Li4SnO4 (P-1)

Li4SnO4 was modelled from Li4SiO4 (P-1) by replacing Si by Sn.

Method
PBEsol: plane-wave DFT (VASP), gave the structure
PBE0@PBE: hybrid DFT (GPAW), at the PBEsol geometry
MACE-MPA-0: machine-learned potential, relaxed for itself

Computing times, on virtual CPUs of a shared server
Method | k-points | One run
PBEsol (VASP) | 5×5×3 | not given
SCAN (GPAW) | 5×5×3 | 14 min on 8 CPUs
PBE0@PBE (GPAW) | 3×3×2 | 4.4 min on 4 CPUs
MACE-MPA-0 | n/a | 1.2 s on 1 CPU
One run is the wall time to compute the 18-atom cell from scratch, at fixed geometry with those k-points, plus any analysis of its bands, orbitals and charges, which differs between methods.

The cell's proportions changed by 30% as it relaxed.

Structure
The crystal is triclinic (P-1). Its primitive cell in fractional coordinates:
a, b, c = 5.303, 5.168, 8.487 Å; α, β, γ = 88.45°, 64.72°, 64.77°
Li 0.8068 0.7555 0.9764
Li 0.1932 0.2445 0.0236
Li 0.5084 0.7387 0.4617
Li 0.4916 0.2613 0.5383
Li 0.1116 0.2522 0.4345
Li 0.8884 0.7478 0.5655
Li 0.6387 0.1528 0.2253
Li 0.3613 0.8472 0.7747
O 0.6431 0.9566 0.813
O 0.3569 0.0434 0.187
O 0.3302 0.5116 0.396
O 0.6698 0.4884 0.604
O 0.8044 0.9017 0.3598
O 0.1956 0.0983 0.6402
O 0.2397 0.611 0.9739
O 0.7603 0.389 0.0261
Sn 0.7347 0.2942 0.8003
Sn 0.2653 0.7058 0.1997

Stability
At 0 K, MACE-MPA-0 finds no imaginary vibration in a supercell of 72 atoms.

Properties
Method | Band gap (eV) | Formation energy (eV/atom) | Volume per atom (Å³) | Bulk modulus (GPa)
PBEsol | 2.57 | −1.898 | 10.38 | n/a
PBE0@PBE | 4.92 | n/a | n/a | n/a
MACE-MPA-0 | n/a | −1.940 | 10.88 | 74

In PBEsol the gap is direct; the valence edge is mainly O p; the conduction edge is mainly O p, Sn s and O s. The force field rigid-ion Morse has no result, as it relaxes the crystal to another structure.